Relaxed structures: ZnS

The amount of P in ZnS was varied, by putting it in place of one S atom in cells of 32, 16 and 8 atoms. In each cell the atoms and the lattice relaxed.

ZnS (F-43m), relaxed in PBE (GPAW):
{"group": "F-43m", "cell": {"a": 5.44}, "sites": [["S", "4c", 0.25, 0.25, 0.25], ["Zn", "4a", 0, 0, 0]]}

P substituting for S in ZnS (F-43m), 6.25% P, relaxed in PBE (GPAW):
{"group": "I-43m", "cell": {"a": 10.884}, "sites": [["P", "2a", 0, 0, 0], ["S", "6b", 0, 0, 0.5], ["S", "24g", 0.0005, 0.2507, 0.7493], ["Zn", "8c", 0.1229, 0.1229, 0.8771], ["Zn", "24g", 0.1246, 0.1246, 0.3742]]}

P substituting for S in ZnS (F-43m), 12.5% P, relaxed in PBE (GPAW):
{"group": "F-43m", "cell": {"a": 10.889}, "sites": [["P", "4d", 0.25, 0.25, 0.75], ["S", "4c", 0.25, 0.25, 0.25], ["S", "24f", 0, 0, 0.2505], ["Zn", "16e", 0.1248, 0.1248, 0.1248], ["Zn", "16e", 0.1266, 0.1266, 0.6266]]}
